Relaxed structures: Sr2CuO3

The amount of H in Sr2CuO3 was varied, by putting it in place of one O atom (next to 2 Cu) in cells of 54, 30 and 12 atoms. In each cell the atoms and the lattice relaxed.

Sr2CuO3 (Immm), relaxed in vdW-DF-cx+U (VASP):
{"group": "Immm", "cell": {"a": 3.486, "b": 3.914, "c": 12.586}, "sites": [["Cu", "2a", 0, 0, 0], ["O", "2d", 0, 0.5, 0], ["O", "4i", 0, 0, 0.1546], ["Sr", "4i", 0, 0, 0.3532]]}

H substituting for O (next to 2 Cu) in Sr2CuO3 (Immm), 3.7% H, relaxed in r2SCAN (our DFT code):
{"group": "Immm", "cell": {"a": 10.536, "b": 11.74, "c": 12.626}, "sites": [["Cu", "2a", 0, 0, 0], ["Cu", "4e", 0.1675, 0.5, 0.5], ["Cu", "4g", 0, 0.3421, 0], ["Cu", "8n", 0.1663, 0.1667, 0.5], ["H", "2d", 0, 0.5, 0], ["O", "4f", 0.1679, 0, 0.5], ["O", "4g", 0, 0.1674, 0], ["O", "4i", 0, 0, 0.154], ["O", "8l", 0, 0.3425, 0.1512], ["O", "8m", 0.1684, 0.5, 0.3454], ["O", "8n", 0.1661, 0.3332, 0.5], ["O", "16o", 0.1658, 0.167, 0.3441], ["Sr", "4i", 0, 0, 0.353], ["Sr", "8l", 0, 0.3339, 0.3534], ["Sr", "8m", 0.1721, 0.5, 0.1507], ["Sr", "16o", 0.1662, 0.1679, 0.1453]]}

H substituting for O (next to 2 Cu) in Sr2CuO3 (Immm), 3.7% H, relaxed in PBEsol (our DFT code):
{"group": "Immm", "cell": {"a": 10.467, "b": 11.684, "c": 12.513}, "sites": [["Cu", "2a", 0, 0, 0], ["Cu", "4e", 0.1676, 0.5, 0.5], ["Cu", "4g", 0, 0.3428, 0], ["Cu", "8n", 0.1663, 0.1666, 0.5], ["H", "2d", 0, 0.5, 0], ["O", "4f", 0.1678, 0, 0.5], ["O", "4g", 0, 0.1681, 0], ["O", "4i", 0, 0, 0.1546], ["O", "8l", 0, 0.3429, 0.1517], ["O", "8m", 0.1685, 0.5, 0.3449], ["O", "8n", 0.1661, 0.3332, 0.5], ["O", "16o", 0.1658, 0.1671, 0.3437], ["Sr", "4i", 0, 0, 0.3529], ["Sr", "8l", 0, 0.3339, 0.3534], ["Sr", "8m", 0.172, 0.5, 0.1506], ["Sr", "16o", 0.1662, 0.1679, 0.1453]]}

H substituting for O (next to 2 Cu) in Sr2CuO3 (Immm), 3.7% H, relaxed in HSE06 (our DFT code):
{"group": "Immm", "cell": {"a": 10.511, "b": 11.786, "c": 12.623}, "sites": [["Cu", "2a", 0, 0, 0], ["Cu", "4e", 0.1675, 0.5, 0.5], ["Cu", "4g", 0, 0.342, 0], ["Cu", "8n", 0.1664, 0.1666, 0.5], ["H", "2d", 0, 0.5, 0], ["O", "4f", 0.1682, 0, 0.5], ["O", "4g", 0, 0.165, 0], ["O", "4i", 0, 0, 0.1535], ["O", "8l", 0, 0.3425, 0.1512], ["O", "8m", 0.1684, 0.5, 0.3456], ["O", "8n", 0.1661, 0.3333, 0.5], ["O", "16o", 0.1658, 0.167, 0.344], ["Sr", "4i", 0, 0, 0.3528], ["Sr", "8l", 0, 0.3337, 0.3533], ["Sr", "8m", 0.1721, 0.5, 0.1512], ["Sr", "16o", 0.1664, 0.1682, 0.1454]]}

H substituting for O (next to 2 Cu) in Sr2CuO3 (Immm), 3.7% H, relaxed in HISS (our DFT code):
{"group": "Immm", "cell": {"a": 10.454, "b": 11.767, "c": 12.573}, "sites": [["Cu", "2a", 0, 0, 0], ["Cu", "4e", 0.168, 0.5, 0.5], ["Cu", "4g", 0, 0.3413, 0], ["Cu", "8n", 0.1664, 0.1665, 0.5], ["H", "2d", 0, 0.5, 0], ["O", "4f", 0.1676, 0, 0.5], ["O", "4g", 0, 0.158, 0], ["O", "4i", 0, 0, 0.151], ["O", "8l", 0, 0.3396, 0.1528], ["O", "8m", 0.1687, 0.5, 0.3464], ["O", "8n", 0.1667, 0.3335, 0.5], ["O", "16o", 0.1658, 0.1666, 0.3449], ["Sr", "4i", 0, 0, 0.3525], ["Sr", "8l", 0, 0.3337, 0.3531], ["Sr", "8m", 0.1706, 0.5, 0.1507], ["Sr", "16o", 0.1664, 0.169, 0.146]]}

H substituting for O (next to 2 Cu) in Sr2CuO3 (Immm), 6.67% H, relaxed in r2SCAN (our DFT code):
{"group": "C2/m", "cell": {"a": 11.239, "b": 12.645, "c": 8.035, "beta": 130.62}, "sites": [["Cu", "2b", 0, 0.5, 0], ["Cu", "4i", 0.0998, 0, 0.3992], ["Cu", "4i", 0.1902, 0.5, 0.7859], ["H", "2d", 0, 0.5, 0.5], ["O", "4g", 0, 0.3429, 0], ["O", "4i", 0.1011, 0, 0.9007], ["O", "4i", 0.2001, 0.5, 0.301], ["O", "8j", 0.1001, 0.1555, 0.3998], ["O", "8j", 0.1906, 0.3477, 0.7863], ["Sr", "4g", 0, 0.1441, 0], ["Sr", "8j", 0.1017, 0.3503, 0.3966], ["Sr", "8j", 0.1997, 0.146, 0.8008]]}

H substituting for O (next to 2 Cu) in Sr2CuO3 (Immm), 6.67% H, relaxed in PBEsol (our DFT code):
{"group": "C2/m", "cell": {"a": 11.167, "b": 12.531, "c": 7.985, "beta": 130.56}, "sites": [["Cu", "2b", 0, 0.5, 0], ["Cu", "4i", 0.0996, 0, 0.3987], ["Cu", "4i", 0.1893, 0.5, 0.7845], ["H", "2d", 0, 0.5, 0.5], ["O", "4g", 0, 0.3426, 0], ["O", "4i", 0.102, 0, 0.9022], ["O", "4i", 0.2004, 0.5, 0.3008], ["O", "8j", 0.0999, 0.156, 0.3995], ["O", "8j", 0.1902, 0.3472, 0.7856], ["Sr", "4g", 0, 0.1442, 0], ["Sr", "8j", 0.1017, 0.3504, 0.3966], ["Sr", "8j", 0.1996, 0.146, 0.8006]]}

H substituting for O (next to 2 Cu) in Sr2CuO3 (Immm), 6.67% H, relaxed in HSE06 (our DFT code):
{"group": "C2/m", "cell": {"a": 11.216, "b": 12.602, "c": 8.032, "beta": 130.01}, "sites": [["Cu", "2b", 0, 0.5, 0], ["Cu", "4i", 0.101, 0, 0.4], ["Cu", "4i", 0.1914, 0.5, 0.7873], ["H", "2d", 0, 0.5, 0.5], ["O", "4g", 0, 0.3429, 0], ["O", "4i", 0.092, 0, 0.887], ["O", "4i", 0.2059, 0.5, 0.3131], ["O", "8j", 0.1007, 0.1533, 0.4005], ["O", "8j", 0.1932, 0.3458, 0.7897], ["Sr", "4g", 0, 0.1446, 0], ["Sr", "8j", 0.0996, 0.3499, 0.3958], ["Sr", "8j", 0.2023, 0.1459, 0.8039]]}

H substituting for O (next to 2 Cu) in Sr2CuO3 (Immm), 6.67% H, relaxed in HISS (our DFT code):
{"group": "C2/m", "cell": {"a": 11.154, "b": 12.484, "c": 8.004, "beta": 129.25}, "sites": [["Cu", "2b", 0, 0.5, 0], ["Cu", "4i", 0.1012, 0, 0.4], ["Cu", "4i", 0.1904, 0.5, 0.7847], ["H", "2d", 0, 0.5, 0.5], ["O", "4g", 0, 0.3443, 0], ["O", "4i", 0.0826, 0, 0.8733], ["O", "4i", 0.2144, 0.5, 0.3282], ["O", "8j", 0.1009, 0.1509, 0.4008], ["O", "8j", 0.1958, 0.3444, 0.7925], ["Sr", "4g", 0, 0.1451, 0], ["Sr", "8j", 0.098, 0.3499, 0.3956], ["Sr", "8j", 0.205, 0.1456, 0.8076]]}

H substituting for O (next to 2 Cu) in Sr2CuO3 (Immm), 16.7% H, relaxed in r2SCAN (our DFT code):
{"group": "C2/m", "cell": {"a": 5.22, "b": 12.721, "c": 5.213, "beta": 95.12}, "sites": [["Cu", "4i", 0.2334, 0, 0.2581], ["H", "2c", 0, 0, 0.5], ["O", "2b", 0, 0.5, 0], ["O", "8j", 0.2328, 0.1554, 0.2586], ["Sr", "8j", 0.24, 0.3522, 0.2465]]}

H substituting for O (next to 2 Cu) in Sr2CuO3 (Immm), 16.7% H, relaxed in PBEsol (our DFT code):
{"group": "C2/m", "cell": {"a": 5.186, "b": 12.605, "c": 5.179, "beta": 95.11}, "sites": [["Cu", "4i", 0.2329, 0, 0.2586], ["H", "2c", 0, 0, 0.5], ["O", "2b", 0, 0.5, 0], ["O", "8j", 0.2325, 0.1558, 0.2587], ["Sr", "8j", 0.2401, 0.3523, 0.2468]]}

H substituting for O (next to 2 Cu) in Sr2CuO3 (Immm), 16.7% H, relaxed in vdW-DF-cx+U (VASP):
{"group": "C2/m", "cell": {"a": 5.191, "b": 12.72, "c": 5.184, "beta": 95.2}, "sites": [["Cu", "4i", 0.233, 0.5, 0.7581], ["H", "2b", 0, 0.5, 0], ["O", "2c", 0, 0, 0.5], ["O", "8j", 0.2325, 0.3439, 0.7588], ["Sr", "8j", 0.2397, 0.1478, 0.7465]]}

H substituting for O (next to 2 Cu) in Sr2CuO3 (Immm), 16.7% H, relaxed in HSE06 (our DFT code):
{"group": "C2/m", "cell": {"a": 5.223, "b": 12.739, "c": 5.216, "beta": 95.48}, "sites": [["Cu", "4i", 0.2333, 0, 0.2579], ["H", "2c", 0, 0, 0.5], ["O", "2b", 0, 0.5, 0], ["O", "8j", 0.2318, 0.1556, 0.2595], ["Sr", "8j", 0.2397, 0.3518, 0.2464]]}

H substituting for O (next to 2 Cu) in Sr2CuO3 (Immm), 16.7% H, relaxed in HISS (our DFT code):
{"group": "C2/m", "cell": {"a": 5.203, "b": 12.706, "c": 5.196, "beta": 95.62}, "sites": [["Cu", "4i", 0.2334, 0.5, 0.7577], ["H", "2b", 0, 0.5, 0], ["O", "2c", 0, 0, 0.5], ["O", "8j", 0.2317, 0.3449, 0.7594], ["Sr", "8j", 0.2392, 0.1484, 0.746]]}
